Relaxed structures: GaAl4N2P3

A uniaxial stress strained GaAl4N2P3 along [001]. Positive strain is tensile. Indices refer to the conventional cell of the ordered crystal (I-4m2). The atoms and the rest of the lattice relaxed, so that the only stress is the imposed one.

GaAl4N2P3 (I-4m2), relaxed in HSE06 (VASP):
{"group": "I-4m2", "cell": {"a": 3.578, "c": 24.544}, "sites": [["Al", "4e", 0, 0, 0.1176], ["Al", "4e", 0, 0, 0.3089], ["Ga", "2b", 0, 0, 0.5], ["N", "4f", 0, 0.5, 0.6541], ["P", "2c", 0, 0.5, 0.25], ["P", "4f", 0, 0.5, 0.0585]]}

GaAl4N2P3 (I-4m2), relaxed in PBEsol (VASP):
{"group": "I-4m2", "cell": {"a": 3.586, "c": 24.391}, "sites": [["Al", "4e", 0, 0, 0.118], ["Al", "4e", 0, 0, 0.3094], ["Ga", "2b", 0, 0, 0.5], ["N", "4f", 0, 0.5, 0.654], ["P", "2c", 0, 0.5, 0.25], ["P", "4f", 0, 0.5, 0.0584]]}

GaAl4N2P3 (I-4m2), relaxed in TM (VASP):
{"group": "I-4m2", "cell": {"a": 3.58, "c": 24.286}, "sites": [["Al", "4e", 0, 0, 0.1184], ["Al", "4e", 0, 0, 0.3094], ["Ga", "2b", 0, 0, 0.5], ["N", "4f", 0, 0.5, 0.6541], ["P", "2c", 0, 0.5, 0.25], ["P", "4f", 0, 0.5, 0.0588]]}

GaAl4N2P3 (I-4m2), relaxed in vdW-DF-cx (SIESTA):
{"group": "I-4m2", "cell": {"a": 3.613, "c": 24.697}, "sites": [["Al", "4e", 0, 0, 0.1175], ["Al", "4e", 0, 0, 0.3087], ["Ga", "2b", 0, 0, 0.5], ["N", "4f", 0, 0.5, 0.6541], ["P", "2c", 0, 0.5, 0.25], ["P", "4f", 0, 0.5, 0.0586]]}

GaAl4N2P3 (I-4m2), -0.5% uniaxial strain along [001], relaxed in HSE06 (VASP):
{"group": "I-4m2", "cell": {"a": 3.584, "c": 24.421}, "sites": [["Al", "4e", 0, 0, 0.1178], ["Al", "4e", 0, 0, 0.309], ["Ga", "2b", 0, 0, 0.5], ["N", "4f", 0, 0.5, 0.6542], ["P", "2c", 0, 0.5, 0.25], ["P", "4f", 0, 0.5, 0.0586]]}

GaAl4N2P3 (I-4m2), -0.5% uniaxial strain along [001], relaxed in PBEsol (VASP):
{"group": "I-4m2", "cell": {"a": 3.592, "c": 24.269}, "sites": [["Al", "4e", 0, 0, 0.1182], ["Al", "4e", 0, 0, 0.3095], ["Ga", "2b", 0, 0, 0.5], ["N", "4f", 0, 0.5, 0.654], ["P", "2c", 0, 0.5, 0.25], ["P", "4f", 0, 0.5, 0.0585]]}

GaAl4N2P3 (I-4m2), -0.5% uniaxial strain along [001], relaxed in r2SCAN (VASP):
{"group": "I-4m2", "cell": {"a": 3.583, "c": 24.442}, "sites": [["Al", "4e", 0, 0, 0.1175], ["Al", "4e", 0, 0, 0.3089], ["Ga", "2b", 0, 0, 0.5], ["N", "4f", 0, 0.5, 0.654], ["P", "2c", 0, 0.5, 0.25], ["P", "4f", 0, 0.5, 0.0584]]}

GaAl4N2P3 (I-4m2), -0.5% uniaxial strain along [001], relaxed in TM (VASP):
{"group": "I-4m2", "cell": {"a": 3.586, "c": 24.165}, "sites": [["Al", "4e", 0, 0, 0.1186], ["Al", "4e", 0, 0, 0.3095], ["Ga", "2b", 0, 0, 0.5], ["N", "4f", 0, 0.5, 0.6542], ["P", "2c", 0, 0.5, 0.25], ["P", "4f", 0, 0.5, 0.0589]]}

GaAl4N2P3 (I-4m2), +0.5% uniaxial strain along [001], relaxed in HSE06 (VASP):
{"group": "I-4m2", "cell": {"a": 3.572, "c": 24.666}, "sites": [["Al", "4e", 0, 0, 0.1174], ["Al", "4e", 0, 0, 0.3088], ["Ga", "2b", 0, 0, 0.5], ["N", "4f", 0, 0.5, 0.6541], ["P", "2c", 0, 0.5, 0.25], ["P", "4f", 0, 0.5, 0.0584]]}

GaAl4N2P3 (I-4m2), +0.5% uniaxial strain along [001], relaxed in PBEsol (VASP):
{"group": "I-4m2", "cell": {"a": 3.58, "c": 24.513}, "sites": [["Al", "4e", 0, 0, 0.1179], ["Al", "4e", 0, 0, 0.3092], ["Ga", "2b", 0, 0, 0.5], ["N", "4f", 0, 0.5, 0.6539], ["P", "2c", 0, 0.5, 0.25], ["P", "4f", 0, 0.5, 0.0583]]}

GaAl4N2P3 (I-4m2), +0.5% uniaxial strain along [001], relaxed in r2SCAN (VASP):
{"group": "I-4m2", "cell": {"a": 3.572, "c": 24.688}, "sites": [["Al", "4e", 0, 0, 0.1171], ["Al", "4e", 0, 0, 0.3087], ["Ga", "2b", 0, 0, 0.5], ["N", "4f", 0, 0.5, 0.6539], ["P", "2c", 0, 0.5, 0.25], ["P", "4f", 0, 0.5, 0.0582]]}

GaAl4N2P3 (I-4m2), +0.5% uniaxial strain along [001], relaxed in TM (VASP):
{"group": "I-4m2", "cell": {"a": 3.574, "c": 24.407}, "sites": [["Al", "4e", 0, 0, 0.1182], ["Al", "4e", 0, 0, 0.3093], ["Ga", "2b", 0, 0, 0.5], ["N", "4f", 0, 0.5, 0.6541], ["P", "2c", 0, 0.5, 0.25], ["P", "4f", 0, 0.5, 0.0587]]}

GaAl4N2P3 (I-4m2), +1% uniaxial strain along [001], relaxed in HSE06 (VASP):
{"group": "I-4m2", "cell": {"a": 3.567, "c": 24.789}, "sites": [["Al", "4e", 0, 0, 0.1172], ["Al", "4e", 0, 0, 0.3087], ["Ga", "2b", 0, 0, 0.5], ["N", "4f", 0, 0.5, 0.654], ["P", "2c", 0, 0.5, 0.25], ["P", "4f", 0, 0.5, 0.0583]]}

GaAl4N2P3 (I-4m2), +1% uniaxial strain along [001], relaxed in PBEsol (VASP):
{"group": "I-4m2", "cell": {"a": 3.574, "c": 24.635}, "sites": [["Al", "4e", 0, 0, 0.1177], ["Al", "4e", 0, 0, 0.3091], ["Ga", "2b", 0, 0, 0.5], ["N", "4f", 0, 0.5, 0.6539], ["P", "2c", 0, 0.5, 0.25], ["P", "4f", 0, 0.5, 0.0582]]}

GaAl4N2P3 (I-4m2), +1% uniaxial strain along [001], relaxed in r2SCAN (VASP):
{"group": "I-4m2", "cell": {"a": 3.566, "c": 24.811}, "sites": [["Al", "4e", 0, 0, 0.1169], ["Al", "4e", 0, 0, 0.3087], ["Ga", "2b", 0, 0, 0.5], ["N", "4f", 0, 0.5, 0.6539], ["P", "2c", 0, 0.5, 0.25], ["P", "4f", 0, 0.5, 0.0581]]}

GaAl4N2P3 (I-4m2), +1% uniaxial strain along [001], relaxed in TM (VASP):
{"group": "I-4m2", "cell": {"a": 3.568, "c": 24.529}, "sites": [["Al", "4e", 0, 0, 0.118], ["Al", "4e", 0, 0, 0.3092], ["Ga", "2b", 0, 0, 0.5], ["N", "4f", 0, 0.5, 0.6541], ["P", "2c", 0, 0.5, 0.25], ["P", "4f", 0, 0.5, 0.0586]]}

GaAl4N2P3 (I-4m2), +1% uniaxial strain along [001], relaxed in vdW-DF-cx (SIESTA):
{"group": "I-4m2", "cell": {"a": 3.601, "c": 24.943}, "sites": [["Al", "4e", 0, 0, 0.1172], ["Al", "4e", 0, 0, 0.3085], ["Ga", "2b", 0, 0, 0.5], ["N", "4f", 0, 0.5, 0.654], ["P", "2c", 0, 0.5, 0.25], ["P", "4f", 0, 0.5, 0.0584]]}

GaAl4N2P3 (I-4m2), +1% uniaxial strain along [001], other dimensions held, relaxed in HSE06 (VASP):
{"group": "I-4m2", "cell": {"a": 3.578, "c": 24.789}, "sites": [["Al", "4e", 0, 0, 0.1173], ["Al", "4e", 0, 0, 0.3087], ["Ga", "2b", 0, 0, 0.5], ["N", "4f", 0, 0.5, 0.654], ["P", "2c", 0, 0.5, 0.25], ["P", "4f", 0, 0.5, 0.0584]]}

GaAl4N2P3 (I-4m2), +1% uniaxial strain along [001], other dimensions held, relaxed in PBEsol (VASP):
{"group": "I-4m2", "cell": {"a": 3.586, "c": 24.635}, "sites": [["Al", "4e", 0, 0, 0.1177], ["Al", "4e", 0, 0, 0.3091], ["Ga", "2b", 0, 0, 0.5], ["N", "4f", 0, 0.5, 0.6539], ["P", "2c", 0, 0.5, 0.25], ["P", "4f", 0, 0.5, 0.0582]]}

GaAl4N2P3 (I-4m2), +1% uniaxial strain along [001], other dimensions held, relaxed in r2SCAN (VASP):
{"group": "I-4m2", "cell": {"a": 3.577, "c": 24.811}, "sites": [["Al", "4e", 0, 0, 0.1169], ["Al", "4e", 0, 0, 0.3086], ["Ga", "2b", 0, 0, 0.5], ["N", "4f", 0, 0.5, 0.6539], ["P", "2c", 0, 0.5, 0.25], ["P", "4f", 0, 0.5, 0.0581]]}

GaAl4N2P3 (I-4m2), +1% uniaxial strain along [001], other dimensions held, relaxed in TM (VASP):
{"group": "I-4m2", "cell": {"a": 3.58, "c": 24.529}, "sites": [["Al", "4e", 0, 0, 0.118], ["Al", "4e", 0, 0, 0.3091], ["Ga", "2b", 0, 0, 0.5], ["N", "4f", 0, 0.5, 0.6541], ["P", "2c", 0, 0.5, 0.25], ["P", "4f", 0, 0.5, 0.0586]]}
